Relaxed structures: Tl2CdGeTe4

A uniaxial stress strained Tl2CdGeTe4 along [001]. Positive strain is tensile. The atoms and the rest of the lattice relaxed, so that the only stress is the imposed one.

Tl2CdGeTe4 (I-42m), relaxed in PBEsol (GPAW):
{"group": "I-42m", "cell": {"a": 8.318, "c": 6.976}, "sites": [["Cd", "2b", 0, 0, 0.5], ["Ge", "2a", 0, 0, 0], ["Te", "8i", 0.1781, 0.1781, 0.2276], ["Tl", "4c", 0, 0.5, 0]]}

Tl2CdGeTe4 (I-42m), relaxed in r2SCAN (GPAW):
{"group": "I-42m", "cell": {"a": 8.554, "c": 7.139}, "sites": [["Cd", "2b", 0, 0, 0.5], ["Ge", "2a", 0, 0, 0], ["Te", "8i", 0.1712, 0.1712, 0.2236], ["Tl", "4c", 0, 0.5, 0]]}

Tl2CdGeTe4 (I-42m), relaxed in PBE (CP2K):
{"group": "I-42m", "cell": {"a": 8.674, "c": 7.237}, "sites": [["Cd", "2b", 0, 0, 0.5], ["Ge", "2a", 0, 0, 0], ["Te", "8i", 0.1724, 0.1724, 0.2238], ["Tl", "4c", 0, 0.5, 0]]}

Tl2CdGeTe4 (I-42m), -2% uniaxial strain along [001], relaxed in PBEsol (GPAW):
{"group": "I-42m", "cell": {"a": 8.372, "c": 6.836}, "sites": [["Cd", "2b", 0, 0, 0.5], ["Ge", "2a", 0, 0, 0], ["Te", "8i", 0.1787, 0.1787, 0.2282], ["Tl", "4c", 0, 0.5, 0]]}

Tl2CdGeTe4 (I-42m), -2% uniaxial strain along [001], relaxed in PBE (CP2K):
{"group": "I-42m", "cell": {"a": 8.721, "c": 7.092}, "sites": [["Cd", "2b", 0, 0, 0.5], ["Ge", "2a", 0, 0, 0], ["Te", "8i", 0.1731, 0.1731, 0.2244], ["Tl", "4c", 0, 0.5, 0]]}

Tl2CdGeTe4 (I-42m), -1% uniaxial strain along [001], relaxed in PBEsol (GPAW):
{"group": "I-42m", "cell": {"a": 8.344, "c": 6.906}, "sites": [["Cd", "2b", 0, 0, 0.5], ["Ge", "2a", 0, 0, 0], ["Te", "8i", 0.1784, 0.1784, 0.2279], ["Tl", "4c", 0, 0.5, 0]]}

Tl2CdGeTe4 (I-42m), -1% uniaxial strain along [001], relaxed in PBE (CP2K):
{"group": "I-42m", "cell": {"a": 8.697, "c": 7.164}, "sites": [["Cd", "2b", 0, 0, 0.5], ["Ge", "2a", 0, 0, 0], ["Te", "8i", 0.1727, 0.1727, 0.2241], ["Tl", "4c", 0, 0.5, 0]]}

Tl2CdGeTe4 (I-42m), +1% uniaxial strain along [001], relaxed in PBEsol (GPAW):
{"group": "I-42m", "cell": {"a": 8.292, "c": 7.046}, "sites": [["Cd", "2b", 0, 0, 0.5], ["Ge", "2a", 0, 0, 0], ["Te", "8i", 0.1778, 0.1778, 0.2273], ["Tl", "4c", 0, 0.5, 0]]}

Tl2CdGeTe4 (I-42m), +1% uniaxial strain along [001], relaxed in PBE (CP2K):
{"group": "I-42m", "cell": {"a": 8.651, "c": 7.309}, "sites": [["Cd", "2b", 0, 0, 0.5], ["Ge", "2a", 0, 0, 0], ["Te", "8i", 0.172, 0.172, 0.2235], ["Tl", "4c", 0, 0.5, 0]]}

Tl2CdGeTe4 (I-42m), +2% uniaxial strain along [001], relaxed in PBEsol (GPAW):
{"group": "I-42m", "cell": {"a": 8.267, "c": 7.115}, "sites": [["Cd", "2b", 0, 0, 0.5], ["Ge", "2a", 0, 0, 0], ["Te", "8i", 0.1775, 0.1775, 0.2269], ["Tl", "4c", 0, 0.5, 0]]}

Tl2CdGeTe4 (I-42m), +2% uniaxial strain along [001], relaxed in r2SCAN (GPAW):
{"group": "I-42m", "cell": {"a": 8.506, "c": 7.282}, "sites": [["Cd", "2b", 0, 0, 0.5], ["Ge", "2a", 0, 0, 0], ["Te", "8i", 0.1705, 0.1705, 0.2229], ["Tl", "4c", 0, 0.5, 0]]}

Tl2CdGeTe4 (I-42m), +2% uniaxial strain along [001], relaxed in PBE (CP2K):
{"group": "I-42m", "cell": {"a": 8.629, "c": 7.381}, "sites": [["Cd", "2b", 0, 0, 0.5], ["Ge", "2a", 0, 0, 0], ["Te", "8i", 0.1717, 0.1717, 0.2231], ["Tl", "4c", 0, 0.5, 0]]}

Tl2CdGeTe4 (I-42m), +2% uniaxial strain along [001], other dimensions held, relaxed in PBEsol (GPAW):
{"group": "I-42m", "cell": {"a": 8.318, "c": 7.115}, "sites": [["Cd", "2b", 0, 0, 0.5], ["Ge", "2a", 0, 0, 0], ["Te", "8i", 0.1766, 0.1766, 0.2267], ["Tl", "4c", 0, 0.5, 0]]}

Tl2CdGeTe4 (I-42m), +2% uniaxial strain along [001], other dimensions held, relaxed in PBE (CP2K):
{"group": "I-42m", "cell": {"a": 8.675, "c": 7.381}, "sites": [["Cd", "2b", 0, 0, 0.5], ["Ge", "2a", 0, 0, 0], ["Te", "8i", 0.1709, 0.1709, 0.2229], ["Tl", "4c", 0, 0.5, 0]]}
